Relaxed structures: Ta2W3Ti2

In Ta2W3Ti2, every W atom was replaced by Al or Nb. Each began in the structure of Ta2W3Ti2, and the atoms and the lattice relaxed within its symmetry.

Ta2W3Ti2 (R-3m), relaxed in rVV10 (our DFT code):
{"group": "R-3m", "cell": {"a": 4.595, "c": 19.482}, "sites": [["Ta", "6c", 0, 0, 0.4286], ["Ti", "6c", 0, 0, 0.2869], ["W", "3a", 0, 0, 0], ["W", "6c", 0, 0, 0.1415]]}

Ta2W3Ti2 (R-3m), relaxed in OFR2 (VASP):
{"group": "R-3m", "cell": {"a": 4.542, "c": 19.164}, "sites": [["Ta", "6c", 0, 0, 0.4293], ["Ti", "6c", 0, 0, 0.2871], ["W", "3a", 0, 0, 0], ["W", "6c", 0, 0, 0.141]]}

Ta2W3Ti2 (R-3m), relaxed in r2SCAN+SOC (our DFT code):
{"group": "R-3m", "cell": {"a": 4.56, "c": 19.243}, "sites": [["Ta", "6c", 0, 0, 0.4293], ["Ti", "6c", 0, 0, 0.2873], ["W", "3a", 0, 0, 0], ["W", "6c", 0, 0, 0.1413]]}

Ta2W3Ti2 (R-3m), relaxed in HSE06 (our DFT code):
{"group": "R-3m", "cell": {"a": 4.558, "c": 19.253}, "sites": [["Ta", "6c", 0, 0, 0.4294], ["Ti", "6c", 0, 0, 0.2882], ["W", "3a", 0, 0, 0], ["W", "6c", 0, 0, 0.1411]]}

Ta2W3Ti2 (R-3m), relaxed in HISS (our DFT code):
{"group": "R-3m", "cell": {"a": 4.55, "c": 19.264}, "sites": [["Ta", "6c", 0, 0, 0.4294], ["Ti", "6c", 0, 0, 0.2883], ["W", "3a", 0, 0, 0], ["W", "6c", 0, 0, 0.1415]]}

Ta2W3Ti2 (R-3m), relaxed in AM05 (SIESTA):
{"group": "R-3m", "cell": {"a": 4.529, "c": 19.186}, "sites": [["Ta", "6c", 0, 0, 0.429], ["Ti", "6c", 0, 0, 0.2868], ["W", "3a", 0, 0, 0], ["W", "6c", 0, 0, 0.1413]]}

Ta2Al3Ti2 (R-3m), unstable to distortion according to a learned potential, relaxed in PBEsol (Quantum ESPRESSO):
{"group": "R-3m", "cell": {"a": 4.544, "c": 18.937}, "sites": [["Al", "3a", 0, 0, 0], ["Al", "6c", 0, 0, 0.1464], ["Ta", "6c", 0, 0, 0.43], ["Ti", "6c", 0, 0, 0.292]]}

Ta2Al3Ti2 (R-3m), unstable to distortion according to a learned potential, relaxed in rVV10 (our DFT code):
{"group": "R-3m", "cell": {"a": 4.59, "c": 19.251}, "sites": [["Al", "3a", 0, 0, 0], ["Al", "6c", 0, 0, 0.1464], ["Ta", "6c", 0, 0, 0.4299], ["Ti", "6c", 0, 0, 0.2913]]}

Ta2Al3Ti2 (R-3m), unstable to distortion according to a learned potential, relaxed in OFR2 (VASP):
{"group": "R-3m", "cell": {"a": 4.547, "c": 18.998}, "sites": [["Al", "3a", 0, 0, 0], ["Al", "6c", 0, 0, 0.1461], ["Ta", "6c", 0, 0, 0.4302], ["Ti", "6c", 0, 0, 0.2916]]}

Ta2Al3Ti2 (R-3m), unstable to distortion according to a learned potential, relaxed in r2SCAN+SOC (our DFT code):
{"group": "R-3m", "cell": {"a": 4.568, "c": 19.057}, "sites": [["Al", "3a", 0, 0, 0], ["Al", "6c", 0, 0, 0.1462], ["Ta", "6c", 0, 0, 0.4302], ["Ti", "6c", 0, 0, 0.2918]]}

Ta2Al3Ti2 (R-3m), unstable to distortion according to a learned potential, relaxed in HSE06 (our DFT code):
{"group": "R-3m", "cell": {"a": 4.58, "c": 18.985}, "sites": [["Al", "3a", 0, 0, 0], ["Al", "6c", 0, 0, 0.1475], ["Ta", "6c", 0, 0, 0.4306], ["Ti", "6c", 0, 0, 0.2932]]}

Ta2Al3Ti2 (R-3m), unstable to distortion according to a learned potential, relaxed in HISS (our DFT code):
{"group": "R-3m", "cell": {"a": 4.577, "c": 18.926}, "sites": [["Al", "3a", 0, 0, 0], ["Al", "6c", 0, 0, 0.1478], ["Ta", "6c", 0, 0, 0.4305], ["Ti", "6c", 0, 0, 0.2933]]}

Ta2Al3Ti2 (R-3m), unstable to distortion according to a learned potential, relaxed in AM05 (SIESTA):
{"group": "R-3m", "cell": {"a": 4.545, "c": 18.968}, "sites": [["Al", "3a", 0, 0, 0], ["Al", "6c", 0, 0, 0.1456], ["Ta", "6c", 0, 0, 0.43], ["Ti", "6c", 0, 0, 0.2912]]}

Ta2Nb3Ti2 (R-3m), relaxed in PBEsol (Quantum ESPRESSO):
{"group": "R-3m", "cell": {"a": 4.588, "c": 19.761}, "sites": [["Nb", "3a", 0, 0, 0], ["Nb", "6c", 0, 0, 0.1422], ["Ta", "6c", 0, 0, 0.4278], ["Ti", "6c", 0, 0, 0.2874]]}

Ta2Nb3Ti2 (R-3m), relaxed in rVV10 (our DFT code):
{"group": "R-3m", "cell": {"a": 4.67, "c": 20.135}, "sites": [["Nb", "3a", 0, 0, 0], ["Nb", "6c", 0, 0, 0.1425], ["Ta", "6c", 0, 0, 0.4276], ["Ti", "6c", 0, 0, 0.2874]]}

Ta2Nb3Ti2 (R-3m), relaxed in OFR2 (VASP):
{"group": "R-3m", "cell": {"a": 4.609, "c": 19.834}, "sites": [["Nb", "3a", 0, 0, 0], ["Nb", "6c", 0, 0, 0.1421], ["Ta", "6c", 0, 0, 0.4281], ["Ti", "6c", 0, 0, 0.2875]]}

Ta2Nb3Ti2 (R-3m), relaxed in r2SCAN+SOC (our DFT code):
{"group": "R-3m", "cell": {"a": 4.626, "c": 20.03}, "sites": [["Nb", "3a", 0, 0, 0], ["Nb", "6c", 0, 0, 0.1426], ["Ta", "6c", 0, 0, 0.428], ["Ti", "6c", 0, 0, 0.2883]]}

Ta2Nb3Ti2 (R-3m), relaxed in HSE06 (our DFT code):
{"group": "R-3m", "cell": {"a": 4.584, "c": 20.369}, "sites": [["Nb", "3a", 0, 0, 0], ["Nb", "6c", 0, 0, 0.1431], ["Ta", "6c", 0, 0, 0.4276], ["Ti", "6c", 0, 0, 0.2914]]}

Ta2Nb3Ti2 (R-3m), relaxed in HISS (our DFT code):
{"group": "R-3m", "cell": {"a": 4.574, "c": 20.528}, "sites": [["Nb", "3a", 0, 0, 0], ["Nb", "6c", 0, 0, 0.1438], ["Ta", "6c", 0, 0, 0.428], ["Ti", "6c", 0, 0, 0.2928]]}

Ta2Nb3Ti2 (R-3m), relaxed in AM05 (SIESTA):
{"group": "R-3m", "cell": {"a": 4.606, "c": 19.739}, "sites": [["Nb", "3a", 0, 0, 0], ["Nb", "6c", 0, 0, 0.1421], ["Ta", "6c", 0, 0, 0.4282], ["Ti", "6c", 0, 0, 0.287]]}

Ta2Nb3Ti2 (R-3m), held on the lattice of Ta2W3Ti2, relaxed in r2SCAN (our DFT code):
{"group": "R-3m", "cell": {"a": 4.563, "c": 19.229}, "sites": [["Nb", "3a", 0, 0, 0], ["Nb", "6c", 0, 0, 0.1422], ["Ta", "6c", 0, 0, 0.4277], ["Ti", "6c", 0, 0, 0.2869]]}

Ta2Nb3Ti2 (R-3m), held on the lattice of Ta2W3Ti2, relaxed in PBEsol (Quantum ESPRESSO):
{"group": "R-3m", "cell": {"a": 4.523, "c": 19.125}, "sites": [["Nb", "3a", 0, 0, 0], ["Nb", "6c", 0, 0, 0.1422], ["Ta", "6c", 0, 0, 0.4273], ["Ti", "6c", 0, 0, 0.2867]]}

Ta2Nb3Ti2 (R-3m), held on the lattice of Ta2W3Ti2, relaxed in rVV10 (our DFT code):
{"group": "R-3m", "cell": {"a": 4.594, "c": 19.49}, "sites": [["Nb", "3a", 0, 0, 0], ["Nb", "6c", 0, 0, 0.1426], ["Ta", "6c", 0, 0, 0.4271], ["Ti", "6c", 0, 0, 0.2867]]}

Ta2Nb3Ti2 (R-3m), held on the lattice of Ta2W3Ti2, relaxed in OFR2 (VASP):
{"group": "R-3m", "cell": {"a": 4.542, "c": 19.164}, "sites": [["Nb", "3a", 0, 0, 0], ["Nb", "6c", 0, 0, 0.142], ["Ta", "6c", 0, 0, 0.4276], ["Ti", "6c", 0, 0, 0.2866]]}

Ta2Nb3Ti2 (R-3m), held on the lattice of Ta2W3Ti2, relaxed in r2SCAN+SOC (our DFT code):
{"group": "R-3m", "cell": {"a": 4.56, "c": 19.245}, "sites": [["Nb", "3a", 0, 0, 0], ["Nb", "6c", 0, 0, 0.1424], ["Ta", "6c", 0, 0, 0.4276], ["Ti", "6c", 0, 0, 0.2869]]}

Ta2Nb3Ti2 (R-3m), held on the lattice of Ta2W3Ti2, relaxed in HSE06 (our DFT code):
{"group": "R-3m", "cell": {"a": 4.557, "c": 19.255}, "sites": [["Nb", "3a", 0, 0, 0], ["Nb", "6c", 0, 0, 0.1422], ["Ta", "6c", 0, 0, 0.4277], ["Ti", "6c", 0, 0, 0.2879]]}

Ta2Nb3Ti2 (R-3m), held on the lattice of Ta2W3Ti2, relaxed in HISS (our DFT code):
{"group": "R-3m", "cell": {"a": 4.551, "c": 19.257}, "sites": [["Nb", "3a", 0, 0, 0], ["Nb", "6c", 0, 0, 0.1426], ["Ta", "6c", 0, 0, 0.4277], ["Ti", "6c", 0, 0, 0.2883]]}

Ta2Nb3Ti2 (R-3m), held on the lattice of Ta2W3Ti2, relaxed in AM05 (SIESTA):
{"group": "R-3m", "cell": {"a": 4.529, "c": 19.189}, "sites": [["Nb", "3a", 0, 0, 0], ["Nb", "6c", 0, 0, 0.1422], ["Ta", "6c", 0, 0, 0.4276], ["Ti", "6c", 0, 0, 0.2867]]}
